Relaxed structures: K2CaPbI6

In K2CaPbI6, every Ca atom was replaced by Mg or Sr. Each began in the structure of K2CaPbI6, and the atoms and the lattice relaxed within its symmetry.

K2MgPbI6 (Fm-3m), unstable to distortion according to a learned potential, relaxed in PBEsol (VASP):
{"group": "Fm-3m", "cell": {"a": 11.978}, "sites": [["I", "24e", 0, 0, 0.2397], ["K", "8c", 0.25, 0.25, 0.25], ["Mg", "4a", 0, 0, 0], ["Pb", "4b", 0, 0, 0.5]]}

K2MgPbI6 (Fm-3m), unstable to distortion according to a learned potential, relaxed in r2SCAN (VASP):
{"group": "Fm-3m", "cell": {"a": 12.121}, "sites": [["I", "24e", 0, 0, 0.2394], ["K", "8c", 0.25, 0.25, 0.25], ["Mg", "4a", 0, 0, 0], ["Pb", "4b", 0, 0, 0.5]]}

K2SrPbI6 (Fm-3m), unstable to distortion according to a learned potential, relaxed in PBEsol (VASP):
{"group": "Fm-3m", "cell": {"a": 12.579}, "sites": [["I", "24e", 0, 0, 0.2514], ["K", "8c", 0.25, 0.25, 0.25], ["Pb", "4b", 0, 0, 0.5], ["Sr", "4a", 0, 0, 0]]}

K2SrPbI6 (Fm-3m), unstable to distortion according to a learned potential, relaxed in r2SCAN (VASP):
{"group": "Fm-3m", "cell": {"a": 12.752}, "sites": [["I", "24e", 0, 0, 0.2514], ["K", "8c", 0.25, 0.25, 0.25], ["Pb", "4b", 0, 0, 0.5], ["Sr", "4a", 0, 0, 0]]}

K2SrPbI6 (Fm-3m), held on the lattice of K2CaPbI6, relaxed in HSE06 (VASP):
{"group": "Fm-3m", "cell": {"a": 12.513}, "sites": [["I", "24e", 0, 0, 0.2512], ["K", "8c", 0.25, 0.25, 0.25], ["Pb", "4b", 0, 0, 0.5], ["Sr", "4a", 0, 0, 0]]}

K2SrPbI6 (Fm-3m), held on the lattice of K2CaPbI6, relaxed in PBEsol (VASP):
{"group": "Fm-3m", "cell": {"a": 12.317}, "sites": [["I", "24e", 0, 0, 0.251], ["K", "8c", 0.25, 0.25, 0.25], ["Pb", "4b", 0, 0, 0.5], ["Sr", "4a", 0, 0, 0]]}

K2SrPbI6 (Fm-3m), held on the lattice of K2CaPbI6, relaxed in r2SCAN (VASP):
{"group": "Fm-3m", "cell": {"a": 12.488}, "sites": [["I", "24e", 0, 0, 0.2512], ["K", "8c", 0.25, 0.25, 0.25], ["Pb", "4b", 0, 0, 0.5], ["Sr", "4a", 0, 0, 0]]}
